Relaxed structures: SrCo2As2

Films of SrCo2As2 with (101) faces were cut to different thicknesses. Each has the bulk's composition, and bare surfaces. Indices refer to the conventional cell of the ordered crystal (I4/mmm). The in-plane lattice was held at the bulk's, and all atoms relaxed.

SrCo2As2 (I4/mmm), spin-polarized, relaxed in PBE (GPAW):
{"group": "I4/mmm", "cell": {"a": 3.979, "c": 11.653}, "sites": [["As", "4e", 0, 0, 0.3548], ["Co", "4d", 0, 0.5, 0.25], ["Sr", "2a", 0, 0, 0]]}

SrCo2As2 (I4/mmm), spin-polarized, relaxed in AM05 (SIESTA):
{"group": "I4/mmm", "cell": {"a": 3.932, "c": 11.389}, "sites": [["As", "4e", 0, 0, 0.3574], ["Co", "4d", 0, 0.5, 0.25], ["Sr", "2a", 0, 0, 0]]}

The (101) surface of SrCo2As2 (I4/mmm), 3.8 Å film, spin-polarized, relaxed in PBE (GPAW):
5
Lattice="3.9791 0 0 -1.9895 6.1568 0 0 0 15.6682" pbc="T T F"
As 0 5.267 6.418
Co 1.99 4.428 7.144
Sr 0 1.294 7.834
Co 0 4.317 8.524
As 1.99 3.478 9.25

The (101) surface of SrCo2As2 (I4/mmm), 3.8 Å film, spin-polarized, relaxed in AM05 (SIESTA):
5
Lattice="3.9328 0 0 -1.9664 6.0226 0 0 0 15.6682" pbc="T T F"
As 0 5.161 6.399
Co 1.966 4.316 7.178
Sr 0 1.266 7.834
Co 0 4.239 8.49
As 1.966 3.394 9.269

The (101) surface of SrCo2As2 (I4/mmm), 7.5 Å film, spin-polarized, relaxed in PBE (GPAW):
10
Lattice="3.9791 0 0 -1.9895 6.1568 0 0 0 19.4311" pbc="T T F"
As 0 4.56 6.53
Co 1.99 3.916 7.346
Sr 0 1.229 7.437
Co 0 4.512 8.922
As 1.99 3.438 9.539
As 1.99 0.444 9.892
Co 1.99 5.527 10.509
Sr 0 2.653 11.994
Co 0 6.123 12.085
As 1.99 5.479 12.901

The (101) surface of SrCo2As2 (I4/mmm), 7.5 Å film, spin-polarized, relaxed in AM05 (SIESTA):
10
Lattice="3.9328 0 0 -1.9664 6.0226 0 0 0 19.4311" pbc="T T F"
As 0 4.545 6.568
Co 1.966 3.897 7.407
Sr 0 1.246 7.477
Co 0 4.41 8.949
As 1.966 3.322 9.558
As 1.966 0.476 9.873
Co 1.966 5.411 10.483
Sr 0 2.552 11.954
Co 0 5.923 12.024
As 1.966 5.276 12.863

The (101) surface of SrCo2As2 (I4/mmm), 11.3 Å film, spin-polarized, relaxed in PBE (GPAW):
15
Lattice="3.9791 0 0 -1.9895 6.1568 0 0 0 23.194" pbc="T T F"
As 0 5.028 6.488
Co 1.99 4.257 7.2
Sr 0 1.321 7.542
Co 0 4.671 8.879
As 1.99 3.496 9.289
As 1.99 0.365 10.219
Co 1.99 5.357 10.702
Sr 0 2.588 11.597
Co 0 5.976 12.492
As 1.99 4.812 12.975
As 1.99 1.681 13.905
Co 0 0.506 14.315
Sr 0 3.856 15.652
Co 1.99 0.919 15.994
As 0 0.148 16.706

The (101) surface of SrCo2As2 (I4/mmm), 11.3 Å film, spin-polarized, relaxed in AM05 (SIESTA):
15
Lattice="3.9328 0 0 -1.9664 6.0226 0 0 0 23.194" pbc="T T F"
As 0 4.932 6.532
Co 1.966 4.145 7.259
Sr 0 1.251 7.635
Co 0 4.547 8.905
As 1.966 3.374 9.325
As 1.966 0.371 10.227
Co 1.966 5.231 10.71
Sr 0 2.532 11.597
Co 0 5.855 12.484
As 1.966 4.693 12.967
As 1.966 1.69 13.869
Co 0 0.517 14.289
Sr 0 3.813 15.559
Co 1.966 0.918 15.935
As 0 0.131 16.662
